Relaxed structures: C7H4Cl2O

Hydrostatic pressure was applied to C7H4Cl2O. The atoms and the lattice relaxed at each pressure.

C7H4Cl2O (P21), relaxed in r2SCAN+D3(BJ) (our DFT code):
{"group": "P2_1", "cell": {"a": 3.772, "b": 14.876, "c": 6.11, "beta": 92.1}, "sites": [["C", "2a", 0.025, 0.5463, 0.8781], ["C", "2a", 0.1077, 0.3848, 0.7909], ["C", "2a", 0.145, 0.4751, 0.7329], ["C", "2a", 0.2159, 0.318, 0.6507], ["C", "2a", 0.2914, 0.4982, 0.5343], ["C", "2a", 0.3588, 0.3421, 0.45], ["C", "2a", 0.3966, 0.4317, 0.3921], ["Cl", "2a", 0.1737, 0.207, 0.7255], ["Cl", "2a", 0.4918, 0.2608, 0.2696], ["H", "2a", 0.0074, 0.8674, 0.055], ["H", "2a", 0.0789, 0.6156, 0.8221], ["H", "2a", 0.3203, 0.5683, 0.4898], ["H", "2a", 0.487, 0.9488, 0.7615], ["O", "2a", 0.1273, 0.0333, 0.9527]]}

C7H4Cl2O (P21), relaxed in rVV10 (our DFT code):
{"group": "P2_1", "cell": {"a": 3.757, "b": 14.797, "c": 6.114, "beta": 92.11}, "sites": [["C", "2a", 0.0246, 0.5473, 0.878], ["C", "2a", 0.1081, 0.3841, 0.7891], ["C", "2a", 0.1442, 0.4755, 0.7315], ["C", "2a", 0.2175, 0.3168, 0.6474], ["C", "2a", 0.2915, 0.4992, 0.5316], ["C", "2a", 0.3593, 0.3414, 0.4453], ["C", "2a", 0.3967, 0.4322, 0.3878], ["Cl", "2a", 0.1788, 0.204, 0.7238], ["Cl", "2a", 0.4924, 0.2593, 0.2616], ["H", "2a", 0.0066, 0.8661, 0.0557], ["H", "2a", 0.0791, 0.6175, 0.8228], ["H", "2a", 0.3205, 0.5702, 0.4873], ["H", "2a", 0.486, 0.9499, 0.7665], ["O", "2a", 0.1296, 0.034, 0.9509]]}

C7H4Cl2O (P21), relaxed in r2SCAN+rVV10 (our DFT code):
{"group": "P2_1", "cell": {"a": 3.735, "b": 14.855, "c": 6.079, "beta": 92.55}, "sites": [["C", "2a", 0.0259, 0.5467, 0.88], ["C", "2a", 0.1076, 0.3849, 0.7931], ["C", "2a", 0.1456, 0.4752, 0.7345], ["C", "2a", 0.2156, 0.3178, 0.6526], ["C", "2a", 0.2922, 0.4983, 0.535], ["C", "2a", 0.3585, 0.3418, 0.451], ["C", "2a", 0.3966, 0.4315, 0.3924], ["Cl", "2a", 0.1726, 0.2067, 0.7276], ["Cl", "2a", 0.4918, 0.2602, 0.2704], ["H", "2a", 0.0081, 0.8675, 0.0521], ["H", "2a", 0.0812, 0.6161, 0.8241], ["H", "2a", 0.3215, 0.5686, 0.49], ["H", "2a", 0.4868, 0.9485, 0.762], ["O", "2a", 0.1282, 0.0337, 0.9506]]}

C7H4Cl2O (P21), relaxed in LDA (CP2K):
{"group": "P2_1", "cell": {"a": 3.629, "b": 14.491, "c": 5.946, "beta": 92.93}, "sites": [["C", "2a", 0.0215, 0.5483, 0.8852], ["C", "2a", 0.106, 0.3836, 0.7973], ["C", "2a", 0.1431, 0.476, 0.7381], ["C", "2a", 0.2182, 0.3153, 0.6544], ["C", "2a", 0.2946, 0.5, 0.5358], ["C", "2a", 0.3636, 0.3403, 0.4494], ["C", "2a", 0.4025, 0.4321, 0.3904], ["Cl", "2a", 0.1812, 0.2017, 0.7304], ["Cl", "2a", 0.4973, 0.257, 0.2654], ["H", "2a", 0.0131, 0.8657, 0.0434], ["H", "2a", 0.0763, 0.62, 0.8289], ["H", "2a", 0.3248, 0.5728, 0.4909], ["H", "2a", 0.4723, 0.9502, 0.7669], ["O", "2a", 0.1363, 0.0346, 0.9405]]}

C7H4Cl2O (P21), at 2 GPa, relaxed in r2SCAN+D3(BJ) (our DFT code):
{"group": "P2_1", "cell": {"a": 3.559, "b": 14.607, "c": 5.886, "beta": 93.72}, "sites": [["C", "2a", 0.035, 0.5492, 0.8808], ["C", "2a", 0.1093, 0.3848, 0.7938], ["C", "2a", 0.154, 0.4763, 0.7327], ["C", "2a", 0.2141, 0.3162, 0.649], ["C", "2a", 0.3034, 0.4991, 0.527], ["C", "2a", 0.3589, 0.34, 0.4412], ["C", "2a", 0.4025, 0.4307, 0.38], ["Cl", "2a", 0.164, 0.2036, 0.7248], ["Cl", "2a", 0.4887, 0.2566, 0.2559], ["H", "2a", 0.0106, 0.8677, 0.0474], ["H", "2a", 0.0963, 0.6194, 0.8246], ["H", "2a", 0.3378, 0.5702, 0.481], ["H", "2a", 0.4783, 0.9473, 0.7787], ["O", "2a", 0.1282, 0.0365, 0.9467]]}

C7H4Cl2O (P21), at 2 GPa, relaxed in rVV10 (our DFT code):
{"group": "P2_1", "cell": {"a": 3.565, "b": 14.571, "c": 5.923, "beta": 93.85}, "sites": [["C", "2a", 0.0319, 0.5496, 0.8798], ["C", "2a", 0.1119, 0.384, 0.7914], ["C", "2a", 0.1521, 0.4765, 0.7311], ["C", "2a", 0.2193, 0.3153, 0.6465], ["C", "2a", 0.3008, 0.5, 0.5256], ["C", "2a", 0.3615, 0.3397, 0.4385], ["C", "2a", 0.4015, 0.4314, 0.3781], ["Cl", "2a", 0.176, 0.2012, 0.7244], ["Cl", "2a", 0.4928, 0.256, 0.2508], ["H", "2a", 0.0065, 0.8662, 0.0496], ["H", "2a", 0.0906, 0.6206, 0.8245], ["H", "2a", 0.333, 0.572, 0.4798], ["H", "2a", 0.4794, 0.9487, 0.7804], ["O", "2a", 0.131, 0.0363, 0.9465]]}

C7H4Cl2O (P21), at 2 GPa, relaxed in LDA (CP2K):
{"group": "P2_1", "cell": {"a": 3.457, "b": 14.351, "c": 5.769, "beta": 94.49}, "sites": [["C", "2a", 0.0377, 0.5504, 0.8868], ["C", "2a", 0.1087, 0.3839, 0.7985], ["C", "2a", 0.1553, 0.4768, 0.7371], ["C", "2a", 0.2149, 0.3145, 0.6515], ["C", "2a", 0.3103, 0.5001, 0.5295], ["C", "2a", 0.3621, 0.3388, 0.4409], ["C", "2a", 0.4092, 0.4309, 0.3797], ["Cl", "2a", 0.1675, 0.2001, 0.7275], ["Cl", "2a", 0.4893, 0.254, 0.2527], ["H", "2a", 0.0151, 0.8666, 0.0386], ["H", "2a", 0.1017, 0.6224, 0.8307], ["H", "2a", 0.3484, 0.5734, 0.4836], ["H", "2a", 0.4627, 0.9484, 0.7817], ["O", "2a", 0.1307, 0.0372, 0.9368]]}

C7H4Cl2O (P21), at 4 GPa, relaxed in r2SCAN+D3(BJ) (our DFT code):
{"group": "P2_1", "cell": {"a": 3.447, "b": 14.632, "c": 5.607, "beta": 90.84}, "sites": [["C", "2a", 0.0474, 0.3877, 0.7486], ["C", "2a", 0.0509, 0.554, 0.8402], ["C", "2a", 0.1241, 0.3172, 0.5929], ["C", "2a", 0.1489, 0.477, 0.6884], ["C", "2a", 0.2963, 0.3366, 0.3742], ["C", "2a", 0.3303, 0.4951, 0.4733], ["C", "2a", 0.3961, 0.4251, 0.3145], ["Cl", "2a", 0.0085, 0.2071, 0.6669], ["Cl", "2a", 0.3954, 0.2515, 0.176], ["H", "2a", 0.0952, 0.8736, 0.0854], ["H", "2a", 0.1698, 0.6198, 0.782], ["H", "2a", 0.4175, 0.5639, 0.4284], ["H", "2a", 0.4667, 0.9395, 0.8527], ["O", "2a", 0.1572, 0.0493, 0.9867]]}

C7H4Cl2O (P21), at 4 GPa, relaxed in rVV10 (our DFT code) (doubtful: two programs disagree under rVV10):
{"group": "P2_1", "cell": {"a": 3.455, "b": 14.461, "c": 5.796, "beta": 94.45}, "sites": [["C", "2a", 0.0366, 0.5512, 0.8778], ["C", "2a", 0.1085, 0.3842, 0.7903], ["C", "2a", 0.1557, 0.4771, 0.728], ["C", "2a", 0.2136, 0.3146, 0.6425], ["C", "2a", 0.3085, 0.5001, 0.5186], ["C", "2a", 0.359, 0.3387, 0.4306], ["C", "2a", 0.4048, 0.4306, 0.3682], ["Cl", "2a", 0.1625, 0.2001, 0.7204], ["Cl", "2a", 0.4885, 0.2537, 0.2409], ["H", "2a", 0.015, 0.8669, 0.0481], ["H", "2a", 0.0998, 0.6224, 0.8214], ["H", "2a", 0.3464, 0.5723, 0.4721], ["H", "2a", 0.4727, 0.9472, 0.7933], ["O", "2a", 0.1337, 0.0385, 0.9461]]}

C7H4Cl2O (P21), at 4 GPa, relaxed in r2SCAN+rVV10 (our DFT code):
{"group": "P2_1", "cell": {"a": 3.435, "b": 14.64, "c": 5.595, "beta": 90.92}, "sites": [["C", "2a", 0.0471, 0.3877, 0.7489], ["C", "2a", 0.0522, 0.5541, 0.8406], ["C", "2a", 0.1233, 0.3172, 0.5928], ["C", "2a", 0.1494, 0.4769, 0.6885], ["C", "2a", 0.2958, 0.3366, 0.3737], ["C", "2a", 0.3312, 0.495, 0.4728], ["C", "2a", 0.3962, 0.425, 0.3136], ["Cl", "2a", 0.0052, 0.2072, 0.6661], ["Cl", "2a", 0.3943, 0.2515, 0.1749], ["H", "2a", 0.096, 0.8737, 0.0845], ["H", "2a", 0.1718, 0.6199, 0.7825], ["H", "2a", 0.4192, 0.5638, 0.4278], ["H", "2a", 0.4666, 0.9393, 0.8542], ["O", "2a", 0.1579, 0.0496, 0.9863]]}

C7H4Cl2O (P21), at 4 GPa, relaxed in LDA (CP2K):
{"group": "P2_1", "cell": {"a": 3.355, "b": 14.43, "c": 5.518, "beta": 91.68}, "sites": [["C", "2a", 0.0519, 0.3867, 0.7505], ["C", "2a", 0.0536, 0.5546, 0.8421], ["C", "2a", 0.1316, 0.3157, 0.5927], ["C", "2a", 0.1528, 0.4772, 0.6901], ["C", "2a", 0.3051, 0.3359, 0.372], ["C", "2a", 0.3385, 0.4959, 0.4738], ["C", "2a", 0.4051, 0.4255, 0.3122], ["Cl", "2a", 0.023, 0.204, 0.6669], ["Cl", "2a", 0.4006, 0.2499, 0.1709], ["H", "2a", 0.0947, 0.8721, 0.0801], ["H", "2a", 0.1716, 0.6222, 0.7832], ["H", "2a", 0.4272, 0.5665, 0.4293], ["H", "2a", 0.4515, 0.9416, 0.8574], ["O", "2a", 0.1615, 0.0497, 0.9823]]}
